Triclinic C18H14O2Se2 from first principles

This crystal was modelled from C18H14O2S2 (P-1) by replacing S by Se.

Method
Structure relaxed by r2SCAN+D3(BJ) in our DFT code. Also run on that structure: the hybrid HSE06+D3(BJ) (VASP).

Computing times, on virtual CPUs of a shared AMD EPYC server
Method | k-points | One run
r2SCAN+D3(BJ) (our DFT code) | 6×2×2 | 75 s on 1 CPU
r2SCAN+D3(BJ) (VASP) | 6×2×2 | not given
mTASK (VASP) | 6×2×2 | not given
sX-LDA (VASP) | 3×1×1 | not given
HSE06+D3(BJ) (VASP) | 5×2×2 | not given
One run is the wall time to compute the 36-atom cell from scratch, at fixed geometry with those k-points, plus any analysis of its bands, orbitals and charges, which differs between methods. Semilocal runs correct the energies, forces and stresses of HSE06+D3(BJ) (VASP) for a coarse k-mesh, and a single run's time leaves them out.

The formation energy's elemental references include diamond-cubic C. The HSE06+D3(BJ) k-mesh is coarse, which can put its gap about 0.05 eV off.

Structure
The crystal is triclinic, P-1 (No. 2), with a = 3.859 Å, b = 10.049 Å, c = 10.784 Å, α = 113.7°, β = 92.1°, γ = 91.8°. Its sites are H 2i (0.452, 0.5671, 0.2956), 2i (0.068, 0.6194, 0.0609), 2i (0.338, 0.7951, 0.3558), 2i (0.165, 0.1641, 0.9494), 2i (0.705, 0.1026, 0.0961), 2i (0.771, 0.3653, 0.2784), 2i (0.162, 0.3841, 0.5403); C 2i (0.340, 0.5303, 0.1898), 2i (0.188, 0.6439, 0.1605), 2i (0.209, 0.7810, 0.2595), 2i (0.087, 0.9085, 0.2505), 2i (0.087, 0.0722, 0.8556), 2i (0.843, 0.0715, 0.1689), 2i (0.957, 0.1763, 0.2954), 2i (0.090, 0.6721, 0.6529), 2i (0.023, 0.4245, 0.4737); O 2i (0.353, 0.4024, 0.1113); Se 2i (0.173, 0.0881, 0.3988).

Stability
At 0 K, rVV10 in our DFT code finds no imaginary vibration at the zone centre.

Properties
Property | r2SCAN+D3(BJ) | HSE06+D3(BJ)
Band gap (eV) | 0.75 | 1.16
Formation energy (eV/atom) | −0.045 | n/a
Volume per atom (Å³) | 10.62 | n/a

In r2SCAN+D3(BJ) the gap is indirect; the valence edge is mainly C p; the conduction edge is mainly C p. r2SCAN+D3(BJ)-ATM in our DFT code has no result, as its relaxation didn't settle in 14 steps. The machine-learned potential SevenNet-l3i5+D3(BJ) has no result, as it relaxes the crystal to another structure.